Relaxed structures: Fe2TlS2

One point defect at a time was put into Fe2TlS2: S-on-Tl antisite; H interstitial. The perfect cell has 25 atoms. Its lattice was held, and the atoms relaxed.

Fe2TlS2 (I4/mmm), relaxed in r2SCAN+SOC:
{"group": "I4/mmm", "cell": {"a": 3.649, "c": 13.096}, "sites": [["Fe", "4d", 0, 0.5, 0.25], ["S", "4e", 0, 0, 0.3382], ["Tl", "2a", 0, 0, 0]]}

A neutral S-on-Tl antisite in Fe2TlS2 (I4/mmm), 25-atom cell, relaxed in r2SCAN:
{"group": "I4/m", "cell": {"a": 8.166, "c": 13.056}, "sites": [["Fe", "4d", 0, 0.5, 0.25], ["Fe", "16i", 0.0997, 0.8009, 0.2529], ["S", "2a", 0, 0, 0], ["S", "4e", 0, 0, 0.3428], ["S", "16i", 0.0989, 0.2991, 0.165], ["Tl", "8h", 0.1651, 0.6765, 0]]}

A neutral S-on-Tl antisite in Fe2TlS2 (I4/mmm), 25-atom cell, relaxed in PBEsol:
{"group": "I4/m", "cell": {"a": 8.121, "c": 12.713}, "sites": [["Fe", "4d", 0, 0.5, 0.25], ["Fe", "16i", 0.1002, 0.8008, 0.2541], ["S", "2a", 0, 0, 0], ["S", "4e", 0, 0, 0.3466], ["S", "16i", 0.0977, 0.2975, 0.1624], ["Tl", "8h", 0.1669, 0.3298, 0.5]]}

A neutral S-on-Tl antisite in Fe2TlS2 (I4/mmm), 25-atom cell, relaxed in r2SCAN+SOC:
{"group": "I4/m", "cell": {"a": 8.159, "c": 13.096}, "sites": [["Fe", "4d", 0, 0.5, 0.25], ["Fe", "16i", 0.0997, 0.8009, 0.2527], ["S", "2a", 0, 0, 0], ["S", "4e", 0, 0, 0.3425], ["S", "16i", 0.0991, 0.2993, 0.1651], ["Tl", "8h", 0.1631, 0.6796, 0]]}

A neutral H interstitial in Fe2TlS2 (I4/mmm), 25-atom cell, relaxed in r2SCAN:
26
Lattice="3.652 7.3039 0 -7.3039 3.652 0 1.826 -5.4779 6.528" pbc="T T T"
Tl -7.238 3.698 0.054
Tl 0.026 7.296 0.069
Tl -3.622 7.35 0.177
S 2.024 1.675 2.085
S -1.834 1.885 2.141
S 1.854 5.555 2.12
S -5.422 1.836 2.203
H 0.492 3.229 2.232
S -1.747 5.486 2.22
Fe 0.089 1.883 3.11
Fe 1.842 3.636 3.088
Fe 0.021 -1.802 3.315
Fe -1.776 0.057 3.292
Fe 1.878 -0.01 3.381
Fe -3.611 1.847 3.373
Fe -1.767 3.669 3.386
Fe -3.578 5.478 3.356
Fe 0.072 5.507 3.374
Fe -1.778 7.323 3.379
S 0.015 0.068 4.444
S 3.643 3.671 4.443
S -3.57 0.026 4.51
S 0.098 3.635 4.487
S -3.586 3.667 4.538
Tl 1.826 -1.804 6.341
Tl -1.741 -1.822 6.482

A neutral H interstitial in Fe2TlS2 (I4/mmm), 25-atom cell, relaxed in PBEsol:
26
Lattice="3.6319 7.2638 0 -7.2638 3.6319 0 1.8159 -5.4478 6.3565" pbc="T T T"
Tl -7.198 3.67 0.042
Tl 0.029 7.259 0.069
Tl -3.591 7.304 0.16
S 1.986 1.69 2.006
S -1.817 1.873 2.049
S 1.847 5.514 2.034
S -5.393 1.829 2.113
S -1.736 5.456 2.123
H 0.467 3.234 2.186
Fe 1.842 3.618 3.036
Fe 0.082 1.862 3.055
Fe 0.022 -1.798 3.231
Fe -1.765 0.054 3.199
Fe 1.864 -0.006 3.292
Fe -3.589 1.839 3.278
Fe -1.753 3.649 3.288
Fe -3.561 5.451 3.257
Fe 0.073 5.472 3.282
Fe -1.765 7.282 3.288
S -3.547 0.025 4.416
S 0.013 0.058 4.363
S 0.096 3.612 4.401
S 3.633 3.644 4.364
S -3.564 3.652 4.44
Tl 1.819 -1.793 6.159
Tl -1.732 -1.814 6.327

A neutral H interstitial in Fe2TlS2 (I4/mmm), 25-atom cell, relaxed in r2SCAN+SOC:
26
Lattice="3.6489 7.2978 0 -7.2978 3.6489 0 1.8244 -5.4733 6.548" pbc="T T T"
Tl -7.229 3.699 0.05
Tl 0.02 7.288 0.07
Tl -3.629 7.35 0.209
S 2.028 1.661 2.089
S -1.839 1.887 2.147
S 1.849 5.557 2.13
S -5.416 1.834 2.221
H 0.496 3.223 2.219
S -1.741 5.483 2.237
Fe 0.091 1.879 3.105
Fe 1.844 3.629 3.08
Fe 0.018 -1.799 3.329
Fe -1.777 0.061 3.302
Fe 1.877 -0.011 3.4
Fe -3.608 1.847 3.391
Fe -1.761 3.666 3.399
Fe -3.574 5.472 3.368
Fe 0.075 5.501 3.394
Fe -1.777 7.317 3.403
S -3.563 0.028 4.528
S 0.011 0.077 4.453
S 0.108 3.621 4.49
S 3.63 3.667 4.452
S -3.578 3.665 4.554
Tl 1.817 -1.805 6.344
Tl -1.738 -1.82 6.489
